Relaxed structures: Si

Films of Si with (111) faces were cut to different thicknesses. Hydrogen caps every broken bond. The in-plane lattice was held at the bulk's, and all atoms relaxed.

The (111) surface of Si (Fd-3m), 12.5 Å film, hydrogen-capped, relaxed in PBEsol (VASP):
10
Lattice="3.8437 0 0 -1.9218 3.3287 0 0 0 26.1353" pbc="T T F"
H 0 2.219 6.489
Si 0 2.219 7.998
Si 0 0 8.757
Si 0 0 11.107
Si 1.922 1.11 11.892
Si 1.922 1.11 14.244
Si 0 2.219 15.028
Si 0 2.219 17.378
Si 0 0 18.138
H 0 0 19.646
